Tetragonal AlHf2NbO8 from first principles

AlHf2NbO8 was built from AlZr2NbO8 (I-4; itself made from ZrGeO4 by substitution) by replacing Zr by Hf.

r2SCAN: meta-GGA DFT (VASP), gave the structure
PBE0: hybrid DFT (VASP), at the r2SCAN geometry
PBEsol: plane-wave DFT (VASP), relaxed for itself

Computing times, on virtual CPUs of a shared server
Method | k-points | One run
r2SCAN (VASP) | 6×6×6 | not given
r2SCAN (GPAW) | 6×6×6 | 20 min on 8 CPUs
PBEsol (VASP) | 6×6×6 | not given
mBJ (VASP) | 6×6×6 | not given
PBE0 (VASP) | 3×3×3 | not given
One run is the wall time to compute the 12-atom cell from scratch, at fixed geometry with those k-points, plus any analysis of its bands, orbitals and charges, which differs between methods.

A machine-learned potential finds that this structure, once disturbed, distorts and gains at least 11 meV per atom. The PBE0 k-mesh misses a band edge, which was reached by a step of 0.31 eV along the r2SCAN bands.

Property | Method and value
Band gap (eV) | r2SCAN gives 3.44, PBE0 gives 5.24, PBEsol gives 3.01
Formation energy (eV/atom) | r2SCAN gives −3.498, PBEsol gives −3.279
Volume per atom (Å³) | r2SCAN gives 10.43, PBEsol gives 10.34
Harmonic-mean electron mass (m_e) | r2SCAN gives 1.509, PBEsol gives 1.410

In r2SCAN the gap is indirect; the valence edge is mainly O p; the conduction edge is mainly Nb d. mBJ in the program VASP disagrees on the harmonic-mean electron mass, giving 1.931 m_e.

At 0 K, the machine-learned potential MACE-MPA-0 finds no imaginary vibration in a supercell of 48 atoms.

The crystal is tetragonal (I-4). Its primitive cell in extended XYZ format, in Å:
12
Lattice="-4.9177 0 0 0 4.9177 0 2.4589 -2.4589 -5.1735" pbc="T T T"
O -3.432 3.714 -1.672
O 1.072 -1.539 -4.283
O -1.072 1.539 -4.283
O -1.486 1.204 -1.672
O -0.92 3.53 -0.891
O 1.255 0.973 -3.501
O -1.255 -0.973 -3.501
O -3.998 1.387 -0.891
Al -2.459 0 -2.587
Hf 0 2.459 -2.587
Hf -2.459 2.459 0
Nb 0 0 0